Relaxed structures: AuSn

The amount of Pd in AuSn was varied, by putting it in place of one Sn atom in cells of 32, 16 and 8 atoms. In each cell the atoms and the lattice relaxed.

Pd substituting for Sn in AuSn (P63/mmc), 6.25% Pd, relaxed in r2SCAN (VASP):
{"group": "P-6m2", "cell": {"a": 8.613, "c": 11.308}, "sites": [["Au", "2h", "1/3", "2/3", 0.1258], ["Au", "2h", "1/3", "2/3", 0.3748], ["Au", "6n", 0.3285, 0.1642, 0.1232], ["Au", "6n", 0.3343, 0.1672, 0.3745], ["Pd", "1a", 0, 0, 0], ["Sn", "1b", 0, 0, 0.5], ["Sn", "2i", "2/3", "1/3", 0.2467], ["Sn", "3j", 0.0009, 0.5005, 0], ["Sn", "3k", 0.5002, 0.0005, 0.5], ["Sn", "6n", 0.1647, 0.3295, 0.2452]]}

Pd substituting for Sn in AuSn (P63/mmc), 6.25% Pd, relaxed in PBEsol (VASP):
{"group": "P-6m2", "cell": {"a": 8.565, "c": 11.183}, "sites": [["Au", "2h", "1/3", "2/3", 0.1257], ["Au", "2h", "1/3", "2/3", 0.3749], ["Au", "6n", 0.3264, 0.1632, 0.1231], ["Au", "6n", 0.3355, 0.1678, 0.3744], ["Pd", "1a", 0, 0, 0], ["Sn", "1b", 0, 0, 0.5], ["Sn", "2i", "2/3", "1/3", 0.2441], ["Sn", "3j", 0.0004, 0.5002, 0], ["Sn", "3k", 0.5003, 0.0005, 0.5], ["Sn", "6n", 0.1649, 0.3298, 0.2459]]}

Pd substituting for Sn in AuSn (P63/mmc), 12.5% Pd, relaxed in r2SCAN (VASP):
{"group": "Fmm2", "cell": {"a": 8.501, "b": 11.305, "c": 14.888}, "sites": [["Au", "8c", 0, 0.1243, 0.1217], ["Au", "8c", 0, 0.1258, 0.6262], ["Au", "16e", 0.2475, 0.1235, 0.8759], ["Pd", "4a", 0, 0, 0.9582], ["Sn", "4a", 0, 0, 0.4607], ["Sn", "8b", 0.25, 0.25, 0.039], ["Sn", "8c", 0, 0.2473, 0.793], ["Sn", "8d", 0.2487, 0, 0.2089]]}

Pd substituting for Sn in AuSn (P63/mmc), 12.5% Pd, relaxed in PBEsol (VASP):
{"group": "Fmm2", "cell": {"a": 8.427, "b": 11.176, "c": 14.84}, "sites": [["Au", "8c", 0, 0.1241, 0.1211], ["Au", "8c", 0, 0.1258, 0.6265], ["Au", "16e", 0.2449, 0.1236, 0.8761], ["Pd", "4a", 0, 0, 0.9593], ["Sn", "4a", 0, 0, 0.4606], ["Sn", "8b", 0.25, 0.25, 0.0386], ["Sn", "8c", 0, 0.2492, 0.2923], ["Sn", "8d", 0.2489, 0, 0.2094]]}

Pd substituting for Sn in AuSn (P63/mmc), 25% Pd, relaxed in r2SCAN (VASP) (doubtful):
8
Lattice="4.2123 0 0 -2.1061 3.6479 0 0 0 11.4006" pbc="T T T"
Au 0 0 0.067
Pd 0 2.432 1.425
Au 0 0 2.783
Sn 2.106 1.216 4.076
Au 0 0 5.663
Sn 0 2.432 7.125
Au 0 0 8.588
Sn 2.106 1.216 10.175

Pd substituting for Sn in AuSn (P63/mmc), 25% Pd, relaxed in PBEsol (VASP):
8
Lattice="4.1891 0 0 -2.0945 3.6279 0 0 0 11.2447" pbc="T T T"
Au 0 0 0.067
Pd 0 2.419 1.406
Au 0 0 2.744
Sn 2.095 1.209 4.015
Au 0 0 5.585
Sn 0 2.419 7.028
Au 0 0 8.471
Sn 2.095 1.209 10.041
